Computed properties of Am4AsP3 (Pm-3m)

Am4AsP3 was derived from AmP (Fm-3m) by replacing 25% of the P by As in an ordered pattern.

Structure relaxed by PBEsol in a DFT program. Also run on that structure: the hybrid HSE06.

Computing times, on virtual CPUs of a shared Intel Xeon server
Method | k-points | One run
PBEsol | 7×7×7 | 81 s on 4 CPUs
HSE06 | 6×6×6 | 8.7 min on 16 CPUs
One run is the wall time to compute the 8-atom cell from scratch, at fixed geometry with those k-points, plus any analysis of its bands, orbitals and charges, which differs between methods.

The formation energy's elemental references include fcc Am and orthorhombic P. Spin-orbit coupling leaves real trivalent Am with no net moment, so Am's spin moment doesn't compare with a measured moment. Several 5f metals to which DFT gives moments, such as δ-Pu and UAl2, really have no magnetic order. Spin-orbit coupling is left out of the properties listed below, though it is strong in a 5f shell. PBEsol: Without a Hubbard U, the 5f levels lie too near the Fermi level, and PBEsol's volumes for magnetic 5f compounds are typically 4 to 5% below the measured ones. HSE06: A partly filled 5f shell can settle in one of several states, which need not be the lowest, nor the same in every cell. HSE06 tends to make a metal's bands too wide and its moments too large, so a GGA is often nearer to measurement. Bulk Am4AsP3 was computed with parallel spins. At its relaxed geometry under PBEsol, the lower of two antiparallel starts ends about 60 meV per magnetic atom higher, and no other order was tried.

Cubic, Pm-3m (No. 221), with a = 5.679 Å
As 1b (1/2, 1/2, 1/2)
P 3d (0, 0, 1/2)
Am 1a (0, 0, 0), 3c (0, 1/2, 1/2)

Its PBEsol energy of mixing from AmP and AmAs in the Fm-3m structure is +10 meV/atom.

Method | Formation energy (eV/atom) | Spin moment per atom (μB) | Volume per atom (Å³) | Bulk modulus (GPa)
PBEsol | −1.249 | 3.00 | 22.90 | 81
HSE06 | n/a | 3.00 | n/a | n/a

It has no band gap in PBEsol, and the states at the Fermi level are mainly Am f. It has none in HSE06 either.